Relaxed structures: MgMnCu4Zn2

Biaxial strain was applied to MgMnCu4Zn2 in the (100) plane. Positive strain is tensile. Indices refer to the conventional cell of the ordered crystal (P4/mmm). On the cubic axes of the simpler crystal in which Mg and Mn aren't told apart, (100) is of the type {110}. The atoms and the rest of the lattice relaxed, so that the only stress is the imposed one.

MgMnCu4Zn2 (P4/mmm), spin-polarized, relaxed in PBEsol (VASP):
{"group": "P4/mmm", "cell": {"a": 4.077, "c": 6.195}, "sites": [["Cu", "4i", 0, 0.5, 0.2612], ["Mg", "1a", 0, 0, 0], ["Mn", "1d", 0.5, 0.5, 0.5], ["Zn", "1b", 0, 0, 0.5], ["Zn", "1c", 0.5, 0.5, 0]]}

MgMnCu4Zn2 (P4/mmm), -3% biaxial strain in the (100) plane, spin-polarized, relaxed in r2SCAN (VASP):
{"group": "Pmmm", "cell": {"a": 4.043, "b": 4.254, "c": 5.895}, "sites": [["Cu", "2r", 0, 0.5, 0.2533], ["Cu", "2s", 0.5, 0, 0.2592], ["Mg", "1a", 0, 0, 0], ["Mn", "1h", 0.5, 0.5, 0.5], ["Zn", "1c", 0, 0, 0.5], ["Zn", "1f", 0.5, 0.5, 0]]}

MgMnCu4Zn2 (P4/mmm), -3% biaxial strain in the (100) plane, spin-polarized, relaxed in PBEsol (VASP):
{"group": "Pmmm", "cell": {"a": 3.955, "b": 4.167, "c": 6.007}, "sites": [["Cu", "2r", 0, 0.5, 0.2575], ["Cu", "2s", 0.5, 0, 0.2619], ["Mg", "1a", 0, 0, 0], ["Mn", "1h", 0.5, 0.5, 0.5], ["Zn", "1c", 0, 0, 0.5], ["Zn", "1f", 0.5, 0.5, 0]]}

MgMnCu4Zn2 (P4/mmm), -1.5% biaxial strain in the (100) plane, spin-polarized, relaxed in r2SCAN (VASP):
{"group": "Pmmm", "cell": {"a": 4.106, "b": 4.211, "c": 5.986}, "sites": [["Cu", "2r", 0, 0.5, 0.2553], ["Cu", "2s", 0.5, 0, 0.2588], ["Mg", "1a", 0, 0, 0], ["Mn", "1h", 0.5, 0.5, 0.5], ["Zn", "1c", 0, 0, 0.5], ["Zn", "1f", 0.5, 0.5, 0]]}

MgMnCu4Zn2 (P4/mmm), -1.5% biaxial strain in the (100) plane, spin-polarized, relaxed in PBEsol (VASP):
{"group": "Pmmm", "cell": {"a": 4.017, "b": 4.122, "c": 6.1}, "sites": [["Cu", "2r", 0, 0.5, 0.2593], ["Cu", "2s", 0.5, 0, 0.2617], ["Mg", "1a", 0, 0, 0], ["Mn", "1h", 0.5, 0.5, 0.5], ["Zn", "1c", 0, 0, 0.5], ["Zn", "1f", 0.5, 0.5, 0]]}

MgMnCu4Zn2 (P4/mmm), +1.5% biaxial strain in the (100) plane, spin-polarized, relaxed in r2SCAN (VASP):
{"group": "Pmmm", "cell": {"a": 4.121, "b": 4.231, "c": 6.168}, "sites": [["Cu", "2r", 0, 0.5, 0.2555], ["Cu", "2s", 0.5, 0, 0.2601], ["Mg", "1a", 0, 0, 0], ["Mn", "1h", 0.5, 0.5, 0.5], ["Zn", "1c", 0, 0, 0.5], ["Zn", "1f", 0.5, 0.5, 0]]}

MgMnCu4Zn2 (P4/mmm), +1.5% biaxial strain in the (100) plane, spin-polarized, relaxed in PBEsol (VASP):
{"group": "Pmmm", "cell": {"a": 4.031, "b": 4.139, "c": 6.286}, "sites": [["Cu", "2r", 0, 0.5, 0.2603], ["Cu", "2s", 0.5, 0, 0.2632], ["Mg", "1a", 0, 0, 0], ["Mn", "1h", 0.5, 0.5, 0.5], ["Zn", "1c", 0, 0, 0.5], ["Zn", "1f", 0.5, 0.5, 0]]}

MgMnCu4Zn2 (P4/mmm), +3% biaxial strain in the (100) plane, spin-polarized, relaxed in r2SCAN (VASP):
{"group": "Pmmm", "cell": {"a": 4.076, "b": 4.294, "c": 6.26}, "sites": [["Cu", "2r", 0, 0.5, 0.2542], ["Cu", "2s", 0.5, 0, 0.2622], ["Mg", "1a", 0, 0, 0], ["Mn", "1h", 0.5, 0.5, 0.5], ["Zn", "1c", 0, 0, 0.5], ["Zn", "1f", 0.5, 0.5, 0]]}

MgMnCu4Zn2 (P4/mmm), +3% biaxial strain in the (100) plane, spin-polarized, relaxed in PBEsol (VASP):
{"group": "Pmmm", "cell": {"a": 3.985, "b": 4.2, "c": 6.379}, "sites": [["Cu", "2r", 0, 0.5, 0.2593], ["Cu", "2s", 0.5, 0, 0.2654], ["Mg", "1a", 0, 0, 0], ["Mn", "1h", 0.5, 0.5, 0.5], ["Zn", "1c", 0, 0, 0.5], ["Zn", "1f", 0.5, 0.5, 0]]}

MgMnCu4Zn2 (P4/mmm), +3% biaxial strain in the (100) plane, other dimensions held, spin-polarized, relaxed in r2SCAN (VASP):
{"group": "Pmmm", "cell": {"a": 4.169, "b": 4.294, "c": 12.519}, "sites": [["Cu", "2r", 0, 0.5, 0.1213], ["Cu", "2r", 0, 0.5, 0.3787], ["Cu", "2s", 0.5, 0, 0.1191], ["Cu", "2s", 0.5, 0, 0.3809], ["Mg", "2q", 0, 0, 0.25], ["Mn", "1f", 0.5, 0.5, 0], ["Mn", "1h", 0.5, 0.5, 0.5], ["Zn", "1a", 0, 0, 0], ["Zn", "1c", 0, 0, 0.5], ["Zn", "2t", 0.5, 0.5, 0.25]]}

MgMnCu4Zn2 (P4/mmm), +3% biaxial strain in the (100) plane, other dimensions held, spin-polarized, relaxed in PBEsol (VASP):
{"group": "Pmmm", "cell": {"a": 4.078, "b": 4.2, "c": 6.379}, "sites": [["Cu", "2r", 0, 0.5, 0.2616], ["Cu", "2s", 0.5, 0, 0.2658], ["Mg", "1a", 0, 0, 0], ["Mn", "1h", 0.5, 0.5, 0.5], ["Zn", "1c", 0, 0, 0.5], ["Zn", "1f", 0.5, 0.5, 0]]}
